Relaxed structures: MnNiS4

In a sheet of MnNiS4, one S atom in 24 (next to 1 Mn and 2 Ni) was replaced by P or As. All runs used one cell of 36 atoms, in which the atoms and the in-plane lattice relaxed.

A sheet of MnNiS4, spin-polarized, relaxed in r2SCAN:
36
Lattice="5.763 10.0048 0 -11.5259 0 0 0 0 15.5003" pbc="T T F"
S -7.645 0 6.467
S -1.882 0 6.467
S -4.853 1.667 6.52
S 0.91 1.667 6.52
S -7.645 3.335 6.467
S -1.882 3.335 6.467
S -4.853 5.002 6.52
S 0.91 5.002 6.52
S -7.645 6.67 6.467
S -1.882 6.67 6.467
S -4.853 8.337 6.52
S 0.91 8.337 6.52
Ni -5.763 0 7.75
Ni 0 0 7.75
Mn -8.644 1.667 7.75
Mn -2.881 1.667 7.75
Ni -5.763 3.335 7.75
Ni 0 3.335 7.75
Mn -2.881 5.002 7.75
Mn 2.881 5.002 7.75
Ni -5.763 6.67 7.75
Ni 0 6.67 7.75
Mn -2.881 8.337 7.75
Mn 2.881 8.337 7.75
S -9.644 0 9.033
S -3.881 0 9.033
S -6.673 1.667 8.98
S -0.91 1.667 8.98
S -3.881 3.335 9.033
S 1.882 3.335 9.033
S -6.673 5.002 8.98
S -0.91 5.002 8.98
S -3.881 6.67 9.033
S 1.882 6.67 9.033
S -6.673 8.337 8.98
S -0.91 8.337 8.98

A sheet of MnNiS4, spin-polarized, relaxed in PBEsol:
36
Lattice="5.6325 9.7951 0 -11.2651 0 0 0 0 15.5003" pbc="T T F"
S -7.479 0 6.46
S -1.847 0 6.46
S -4.723 1.633 6.51
S 0.909 1.633 6.51
S -7.479 3.265 6.46
S -1.847 3.265 6.46
S -4.723 4.898 6.51
S 0.909 4.898 6.51
S -7.479 6.53 6.46
S -1.847 6.53 6.46
S -4.723 8.163 6.51
S 0.909 8.163 6.51
Ni -5.633 0 7.75
Ni 0 0 7.75
Mn -8.449 1.633 7.75
Mn -2.816 1.633 7.75
Ni -5.633 3.265 7.75
Ni 0 3.265 7.75
Mn -2.816 4.898 7.75
Mn 2.816 4.898 7.75
Ni -5.633 6.53 7.75
Ni 0 6.53 7.75
Mn -2.816 8.163 7.75
Mn 2.816 8.163 7.75
S -9.418 0 9.041
S -3.786 0 9.041
S -6.542 1.633 8.99
S -0.909 1.633 8.99
S -3.786 3.265 9.041
S 1.847 3.265 9.041
S -6.542 4.898 8.99
S -0.909 4.898 8.99
S -3.786 6.53 9.041
S 1.847 6.53 9.041
S -6.542 8.163 8.99
S -0.909 8.163 8.99

P substituting for S (next to 1 Mn and 2 Ni) in a sheet of MnNiS4, 1 in 24, spin-polarized, relaxed in r2SCAN:
36
Lattice="5.7994 10.0314 0 -11.5989 0 0 0 0 15.5003" pbc="T T F"
S 0.779 1.672 6.425
S -4.804 5.131 6.434
S 0.996 8.244 6.434
S -1.913 3.358 6.48
S -7.67 6.66 6.51
S -1.87 6.716 6.51
S 3.887 10.017 6.48
S -7.675 0.045 6.586
S -4.868 1.672 6.564
S -7.675 3.299 6.586
S 0.926 4.999 6.55
S -4.873 8.376 6.55
Mn -8.931 1.672 7.717
Ni -5.718 3.415 7.718
Ni 0.081 9.96 7.718
Ni -0.027 0.003 7.75
Mn -2.876 1.672 7.774
Ni -0.027 3.341 7.75
Mn -2.922 5.031 7.751
Mn 2.903 5.021 7.808
Ni -5.778 6.694 7.759
Ni 0.022 6.681 7.759
Mn 2.877 8.344 7.751
Mn -2.897 8.354 7.808
P -6.726 1.672 8.564
S -0.932 1.672 9
S -6.683 5.02 8.986
S -0.921 5.017 8.973
S -6.721 8.358 8.973
S -0.884 8.355 8.986
S -9.755 0 9.062
S 1.844 3.343 9.062
S -3.881 3.354 9.05
S -3.898 6.687 9.062
S 1.901 6.689 9.062
S 1.919 10.021 9.05

P substituting for S (next to 1 Mn and 2 Ni) in a sheet of MnNiS4, 1 in 24, spin-polarized, relaxed in PBEsol:
36
Lattice="5.678 9.8129 0 -11.3561 0 0 0 0 15.5003" pbc="T T F"
S 0.812 1.635 6.406
S -4.662 5.031 6.38
S 1.016 8.052 6.38
S -4.703 1.635 6.493
S -1.847 3.277 6.478
S -7.517 6.5 6.536
S -1.839 6.584 6.536
S 3.831 9.807 6.478
S -7.587 0.084 6.629
S -7.587 3.187 6.629
S 0.953 4.906 6.555
S -4.725 8.178 6.555
Ni -5.566 3.353 7.673
Mn -2.878 4.905 7.746
Mn 2.8 8.179 7.746
Ni 0.112 9.731 7.673
Ni 0.007 0.023 7.752
Mn -8.888 1.635 7.833
Mn -2.802 1.635 7.769
Ni 0.007 3.248 7.752
Mn 2.825 4.925 7.841
Ni -5.639 6.531 7.762
Ni 0.039 6.553 7.762
Mn -2.853 8.159 7.841
P -6.674 1.635 8.387
S -0.924 4.908 8.95
S -6.602 8.175 8.95
S -3.799 0.011 9.041
S -0.941 1.635 9.016
S -3.799 3.26 9.041
S -6.539 4.884 8.973
S -0.861 8.2 8.973
S 1.79 3.303 9.146
S -3.797 6.516 9.089
S 1.881 6.568 9.089
S -3.889 9.781 9.146

As substituting for S (next to 1 Mn and 2 Ni) in a sheet of MnNiS4, 1 in 24, spin-polarized, relaxed in r2SCAN:
36
Lattice="5.7256 10.019 0 -11.4511 0 0 0 0 15.5003" pbc="T T F"
S 0.816 1.67 6.442
S -4.77 5.107 6.425
S 0.956 8.252 6.425
S -7.568 0.007 6.488
S -1.904 0.005 6.473
S -7.568 3.333 6.488
S -1.904 3.335 6.473
S 0.9 4.987 6.515
S -7.588 6.682 6.47
S -1.862 6.677 6.47
S -4.826 8.371 6.515
S -4.873 1.67 6.594
Ni -0.007 0.013 7.743
Mn -8.65 1.67 7.692
Ni -0.007 3.327 7.743
Ni -5.7 3.4 7.743
Mn -2.899 5.016 7.741
Ni -5.716 6.694 7.742
Ni 0.01 6.665 7.742
Mn 2.827 8.343 7.741
Ni 0.026 9.959 7.743
Mn -2.874 1.67 7.783
Mn -8.577 5.01 7.752
Mn -2.851 8.349 7.752
S -9.564 0.011 9.033
S -0.9 1.67 8.999
S 1.887 3.329 9.033
S -6.618 5.031 8.99
S -0.905 5 8.972
S -3.849 6.685 9.043
S 1.876 6.674 9.043
S -0.892 8.328 8.99
S -6.631 8.359 8.972
As -6.587 1.67 9.098
S -3.859 3.347 9.069
S 1.867 10.011 9.069

As substituting for S (next to 1 Mn and 2 Ni) in a sheet of MnNiS4, 1 in 24, spin-polarized, relaxed in PBEsol:
36
Lattice="5.5915 9.8107 0 -11.1831 0 0 0 0 15.5003" pbc="T T F"
S 0.834 1.635 6.379
S -4.646 5.005 6.368
S 0.946 8.076 6.368
S -7.411 0.019 6.521
S -1.85 0.008 6.479
S -7.411 3.251 6.521
S -1.85 3.262 6.479
S 0.908 4.893 6.519
S -1.842 6.523 6.484
S -7.433 6.558 6.484
S -4.684 8.188 6.519
S -4.727 1.635 6.573
Ni -11.161 0.027 7.736
Mn -8.545 1.635 7.707
Ni 0.022 3.243 7.736
Ni -5.533 3.355 7.72
Mn -2.89 4.887 7.742
Ni -5.58 6.54 7.741
Ni 0.011 6.541 7.741
Mn 2.702 8.194 7.742
Ni 0.058 9.726 7.72
Mn -2.773 1.635 7.782
Mn -8.373 4.922 7.761
Mn -2.781 8.159 7.761
S -0.914 4.89 8.932
S -6.505 8.191 8.932
S -0.881 1.635 9.014
S -6.474 4.908 9.01
S -0.883 8.173 9.01
S -3.763 0.02 9.095
As -6.441 1.635 9.056
S -3.763 3.25 9.095
S 1.861 3.272 9.074
S -3.756 6.531 9.065
S 1.836 6.55 9.065
S -3.731 9.809 9.074
